Relaxed structures: Pb5S4Se

Biaxial strain was applied to Pb5S4Se in the (001) plane. Positive strain is tensile. Indices refer to the conventional cell of the ordered crystal (C2/m). On the cubic axes of the simpler crystal in which S and Se aren't told apart, (001) is of the type {311}. The atoms and the rest of the lattice relaxed, so that the only stress is the imposed one.

Pb5S4Se (C2/m), relaxed in LDA (VASP):
{"group": "C2/m", "cell": {"a": 13.817, "b": 4.168, "c": 10.209, "beta": 119.48}, "sites": [["Pb", "2a", 0, 0, 0], ["Pb", "4i", 0.1038, 0.5, 0.3961], ["Pb", "4i", 0.2022, 0, 0.8057], ["S", "4i", 0.0972, 0.5, 0.8976], ["S", "4i", 0.2019, 0, 0.2968], ["Se", "2c", 0, 0, 0.5]]}

Pb5S4Se (C2/m), -1.5% biaxial strain in the (001) plane, relaxed in r2SCAN (VASP):
{"group": "C2/m", "cell": {"a": 13.892, "b": 4.19, "c": 10.546, "beta": 119.55}, "sites": [["Pb", "2a", 0, 0, 0], ["Pb", "4i", 0.1031, 0.5, 0.3949], ["Pb", "4i", 0.202, 0, 0.8046], ["S", "4i", 0.0973, 0.5, 0.8974], ["S", "4i", 0.2012, 0, 0.2963], ["Se", "2c", 0, 0, 0.5]]}

Pb5S4Se (C2/m), -1.5% biaxial strain in the (001) plane, relaxed in PBE (GPAW):
{"group": "C2/m", "cell": {"a": 13.953, "b": 4.207, "c": 10.583, "beta": 119.51}, "sites": [["Pb", "2a", 0, 0, 0], ["Pb", "4i", 0.1031, 0.5, 0.3947], ["Pb", "4i", 0.202, 0, 0.8047], ["S", "4i", 0.0974, 0.5, 0.8976], ["S", "4i", 0.2013, 0, 0.2965], ["Se", "2c", 0, 0, 0.5]]}

Pb5S4Se (C2/m), -1.5% biaxial strain in the (001) plane, relaxed in LDA (VASP):
{"group": "C2/m", "cell": {"a": 13.611, "b": 4.105, "c": 10.354, "beta": 119.7}, "sites": [["Pb", "2a", 0, 0, 0], ["Pb", "4i", 0.104, 0.5, 0.3959], ["Pb", "4i", 0.2021, 0, 0.8056], ["S", "4i", 0.0971, 0.5, 0.8973], ["S", "4i", 0.2018, 0, 0.2965], ["Se", "2c", 0, 0, 0.5]]}

Pb5S4Se (C2/m), +1.5% biaxial strain in the (001) plane, relaxed in r2SCAN (VASP):
{"group": "C2/m", "cell": {"a": 14.315, "b": 4.317, "c": 10.31, "beta": 119.5}, "sites": [["Pb", "2a", 0, 0, 0], ["Pb", "4i", 0.1029, 0.5, 0.3957], ["Pb", "4i", 0.2026, 0, 0.8052], ["S", "4i", 0.0976, 0.5, 0.8983], ["S", "4i", 0.2017, 0, 0.2971], ["Se", "2c", 0, 0, 0.5]]}

Pb5S4Se (C2/m), +1.5% biaxial strain in the (001) plane, relaxed in PBE (GPAW):
{"group": "C2/m", "cell": {"a": 14.378, "b": 4.335, "c": 10.362, "beta": 119.53}, "sites": [["Pb", "2a", 0, 0, 0], ["Pb", "4i", 0.1029, 0.5, 0.3957], ["Pb", "4i", 0.2027, 0, 0.8053], ["S", "4i", 0.0977, 0.5, 0.8984], ["S", "4i", 0.2016, 0, 0.2972], ["Se", "2c", 0, 0, 0.5]]}

Pb5S4Se (C2/m), +1.5% biaxial strain in the (001) plane, relaxed in LDA (VASP):
{"group": "C2/m", "cell": {"a": 14.025, "b": 4.231, "c": 10.065, "beta": 119.35}, "sites": [["Pb", "2a", 0, 0, 0], ["Pb", "4i", 0.1037, 0.5, 0.3963], ["Pb", "4i", 0.2023, 0, 0.8059], ["S", "4i", 0.0974, 0.5, 0.8981], ["S", "4i", 0.202, 0, 0.2971], ["Se", "2c", 0, 0, 0.5]]}

Pb5S4Se (C2/m), +3% biaxial strain in the (001) plane, relaxed in r2SCAN (VASP):
{"group": "C2/m", "cell": {"a": 14.528, "b": 4.381, "c": 10.209, "beta": 119.59}, "sites": [["Pb", "2a", 0, 0, 0], ["Pb", "4i", 0.1027, 0.5, 0.3961], ["Pb", "4i", 0.2032, 0, 0.8056], ["S", "4i", 0.0977, 0.5, 0.8988], ["S", "4i", 0.2018, 0, 0.2974], ["Se", "2c", 0, 0, 0.5]]}

Pb5S4Se (C2/m), +3% biaxial strain in the (001) plane, relaxed in PBE (GPAW):
{"group": "C2/m", "cell": {"a": 14.591, "b": 4.4, "c": 10.268, "beta": 119.65}, "sites": [["Pb", "2a", 0, 0, 0], ["Pb", "4i", 0.1027, 0.5, 0.3961], ["Pb", "4i", 0.2034, 0, 0.8057], ["S", "4i", 0.0977, 0.5, 0.8988], ["S", "4i", 0.2018, 0, 0.2975], ["Se", "2c", 0, 0, 0.5]]}

Pb5S4Se (C2/m), +3% biaxial strain in the (001) plane, relaxed in LDA (VASP):
{"group": "C2/m", "cell": {"a": 14.235, "b": 4.293, "c": 9.942, "beta": 119.31}, "sites": [["Pb", "2a", 0, 0, 0], ["Pb", "4i", 0.1036, 0.5, 0.3965], ["Pb", "4i", 0.2025, 0, 0.8062], ["S", "4i", 0.0974, 0.5, 0.8984], ["S", "4i", 0.2022, 0, 0.2972], ["Se", "2c", 0, 0, 0.5]]}

Pb5S4Se (C2/m), +3% biaxial strain in the (001) plane, other dimensions held, relaxed in r2SCAN (VASP):
{"group": "C2/m", "cell": {"a": 14.526, "b": 4.381, "c": 10.499, "beta": 120.22}, "sites": [["Pb", "2a", 0, 0, 0], ["Pb", "4i", 0.102, 0.5, 0.3952], ["Pb", "4i", 0.2035, 0, 0.805], ["S", "4i", 0.0977, 0.5, 0.8985], ["S", "4i", 0.2013, 0, 0.297], ["Se", "2c", 0, 0, 0.5]]}

Pb5S4Se (C2/m), +3% biaxial strain in the (001) plane, other dimensions held, relaxed in PBE (GPAW):
{"group": "C2/m", "cell": {"a": 14.59, "b": 4.4, "c": 10.545, "beta": 120.22}, "sites": [["Pb", "2a", 0, 0, 0], ["Pb", "4i", 0.1021, 0.5, 0.3951], ["Pb", "4i", 0.2037, 0, 0.8051], ["S", "4i", 0.0978, 0.5, 0.8986], ["S", "4i", 0.2013, 0, 0.2971], ["Se", "2c", 0, 0, 0.5]]}

Pb5S4Se (C2/m), +3% biaxial strain in the (001) plane, other dimensions held, relaxed in LDA (VASP):
{"group": "C2/m", "cell": {"a": 14.232, "b": 4.293, "c": 10.282, "beta": 120.21}, "sites": [["Pb", "2a", 0, 0, 0], ["Pb", "4i", 0.1032, 0.5, 0.3961], ["Pb", "4i", 0.2028, 0, 0.8056], ["S", "4i", 0.0976, 0.5, 0.8983], ["S", "4i", 0.2017, 0, 0.2972], ["Se", "2c", 0, 0, 0.5]]}
